Relaxed structures: CaMgC2O6

Hydrostatic pressure was applied to CaMgC2O6. The atoms and the lattice relaxed at each pressure.

CaMgC2O6 (R-3), relaxed in PBEsol (VASP):
{"group": "R-3", "cell": {"a": 4.818, "c": 15.852}, "sites": [["C", "6c", 0, 0, 0.2427], ["Ca", "3a", 0, 0, 0], ["Mg", "3b", 0, 0, 0.5], ["O", "18f", 0.0329, 0.7496, 0.2438]]}

CaMgC2O6 (R-3), relaxed in PBE (CP2K):
{"group": "R-3", "cell": {"a": 4.88, "c": 16.326}, "sites": [["C", "6c", 0, 0, 0.243], ["Ca", "3a", 0, 0, 0], ["Mg", "3b", 0, 0, 0.5], ["O", "18f", 0.0311, 0.2811, 0.2443]]}

CaMgC2O6 (R-3), at 3 GPa, relaxed in PBEsol (VASP):
{"group": "R-3", "cell": {"a": 4.79, "c": 15.556}, "sites": [["C", "6c", 0, 0, 0.243], ["Ca", "3a", 0, 0, 0], ["Mg", "3b", 0, 0, 0.5], ["O", "18f", 0.0336, 0.2846, 0.2441]]}

CaMgC2O6 (R-3), at 3 GPa, relaxed in PBE (CP2K):
{"group": "R-3", "cell": {"a": 4.846, "c": 15.996}, "sites": [["C", "6c", 0, 0, 0.2433], ["Ca", "3a", 0, 0, 0], ["Mg", "3b", 0, 0, 0.5], ["O", "18f", 0.0318, 0.7491, 0.2445]]}

CaMgC2O6 (R-3), at 6 GPa, relaxed in PBEsol (VASP):
{"group": "R-3", "cell": {"a": 4.767, "c": 15.29}, "sites": [["C", "6c", 0, 0, 0.2432], ["Ca", "3a", 0, 0, 0], ["Mg", "3b", 0, 0, 0.5], ["O", "18f", 0.0343, 0.7485, 0.2443]]}

CaMgC2O6 (R-3), at 6 GPa, relaxed in PBE (CP2K):
{"group": "R-3", "cell": {"a": 4.818, "c": 15.702}, "sites": [["C", "6c", 0, 0, 0.2434], ["Ca", "3a", 0, 0, 0], ["Mg", "3b", 0, 0, 0.5], ["O", "18f", 0.0324, 0.284, 0.2447]]}

CaMgC2O6 (R-3), at 9 GPa, relaxed in PBEsol (VASP):
{"group": "R-3", "cell": {"a": 4.748, "c": 15.047}, "sites": [["C", "6c", 0, 0, 0.2434], ["Ca", "3a", 0, 0, 0], ["Mg", "3b", 0, 0, 0.5], ["O", "18f", 0.0349, 0.7483, 0.2445]]}

CaMgC2O6 (R-3), at 9 GPa, relaxed in PBE (CP2K):
{"group": "R-3", "cell": {"a": 4.795, "c": 15.44}, "sites": [["C", "6c", 0, 0, 0.2436], ["Ca", "3a", 0, 0, 0], ["Mg", "3b", 0, 0, 0.5], ["O", "18f", 0.0331, 0.285, 0.2449]]}
